Relaxed structures: Cd2SeTe

Films of Cd2SeTe were cut with (010), (100) or (110) faces. Each has the bulk's composition, and bare surfaces. Indices refer to the conventional cell of the ordered crystal (Pmn21). On the cubic axes of the simpler crystal in which Se and Te aren't told apart, (010) is of the type {110}, (100) is of the type {110} and (110) is of the type {310}. The in-plane lattice was held at the bulk's, and all atoms relaxed.

Cd2SeTe (Pmn21), relaxed in BLYP (SIESTA):
{"group": "Pmn2_1", "cell": {"a": 4.635, "b": 9.276, "c": 6.514}, "sites": [["Cd", "2a", 0, 0.3621, 0.0155], ["Cd", "2a", 0, 0.8867, 0.9851], ["Se", "2a", 0, 0.1172, 0.251], ["Te", "2a", 0, 0.6314, 0.2484]]}

The (010) surface of Cd2SeTe (Pmn21), 8.9 Å film, relaxed in r2SCAN (VASP):
8
Lattice="6.3164 0 0 0 4.4968 0 0 0 19.5643" pbc="T T F"
Te 1.6 0 6.194
Cd 2.921 2.248 7.128
Cd 0.067 0 8.542
Se 4.887 2.248 8.844
Se 1.729 0 10.721
Cd 3.225 2.248 11.022
Cd 6.079 0 12.436
Te 4.758 2.248 13.37

The (010) surface of Cd2SeTe (Pmn21), 8.9 Å film, relaxed in PBEsol (GPAW):
8
Lattice="6.2409 0 0 0 4.4438 0 0 0 19.5643" pbc="T T F"
Te 1.577 0 6.235
Cd 2.88 2.222 7.169
Cd 0.071 0 8.561
Se 4.834 2.222 8.855
Se 1.714 0 10.709
Cd 3.191 2.222 11.003
Cd 6 0 12.395
Te 4.697 2.222 13.33

The (010) surface of Cd2SeTe (Pmn21), 8.9 Å film, relaxed in BLYP (SIESTA):
8
Lattice="6.514 0 0 0 4.6347 0 0 0 19.5643" pbc="T T F"
Te 1.64 0 6.092
Cd 3.041 2.317 7.002
Cd 0.063 0 8.506
Se 5.027 2.317 8.803
Se 1.77 0 10.761
Cd 3.32 2.317 11.058
Cd 6.298 0 12.563
Te 4.897 2.317 13.472

The (100) surface of Cd2SeTe (Pmn21), 8.9 Å film, relaxed in BLYP (SIESTA):
16
Lattice="9.2757 0 0 0 6.514 0 0 0 19.6882" pbc="T T F"
Te 3.415 4.859 6.021
Se 8.186 4.843 6.263
Cd 5.869 3.652 6.898
Cd 1.096 3.464 6.999
Cd 3.382 6.445 8.431
Cd 8.206 6.322 8.516
Se 1.119 1.481 8.81
Te 5.834 1.505 8.789
Se 8.157 4.738 10.878
Te 3.442 4.762 10.899
Cd 1.07 3.065 11.172
Cd 5.893 3.188 11.258
Cd 8.18 0.207 12.689
Cd 3.407 0.395 12.79
Se 1.089 1.586 13.425
Te 5.861 1.602 13.667

The (110) surface of Cd2SeTe (Pmn21), 8.0 Å film, relaxed in r2SCAN (VASP):
16
Lattice="6.3164 0 0 0 10.055 0 0 0 20.0327" pbc="T T F"
Te 5.075 7.86 5.961
Se 1.667 1.016 7.333
Cd 3.531 6.668 7.741
Cd 6.118 2.523 7.941
Cd 0.075 8.989 8.066
Se 4.325 4.103 8.687
Cd 2.867 1.901 9.515
Te 1.608 7.081 9.695
Te 4.766 10.017 10.338
Cd 6.025 5.143 10.517
Se 1.167 2.94 11.345
Cd 3.233 8.109 11.966
Cd 2.96 4.52 12.092
Cd 0.373 0.375 12.291
Se 4.825 6.028 12.699
Te 1.917 9.238 14.072

The (110) surface of Cd2SeTe (Pmn21), 8.0 Å film, relaxed in PBEsol (GPAW):
16
Lattice="6.2409 0 0 0 9.933 0 0 0 20.0327" pbc="T T F"
Te 5.018 7.798 6.009
Se 1.661 0.983 7.365
Cd 3.497 6.61 7.772
Cd 6.041 2.453 8.021
Cd 0.071 8.885 8.119
Se 4.261 4.063 8.689
Cd 2.825 1.897 9.525
Te 1.588 6.985 9.699
Te 4.709 9.906 10.334
Cd 5.946 5.061 10.507
Se 1.141 2.894 11.344
Cd 3.192 8.005 11.914
Cd 2.92 4.504 12.012
Cd 0.377 0.347 12.261
Se 4.782 5.975 12.668
Te 1.898 9.093 14.024

The (110) surface of Cd2SeTe (Pmn21), 8.0 Å film, relaxed in BLYP (SIESTA):
16
Lattice="6.514 0 0 0 10.3692 0 0 0 20.0327" pbc="T T F"
Te 5.231 8.16 5.856
Se 1.722 1.087 7.252
Cd 3.606 6.912 7.635
Cd 6.351 2.715 7.713
Cd 0.03 9.341 8.033
Se 4.508 4.245 8.619
Cd 2.987 2.003 9.485
Te 1.622 7.314 9.647
Te 4.879 10.319 10.386
Cd 6.244 5.26 10.548
Se 1.251 3.018 11.414
Cd 3.287 8.292 12
Cd 3.094 4.548 12.319
Cd 0.349 0.351 12.397
Se 4.979 6.177 12.78
Te 1.974 9.472 14.177
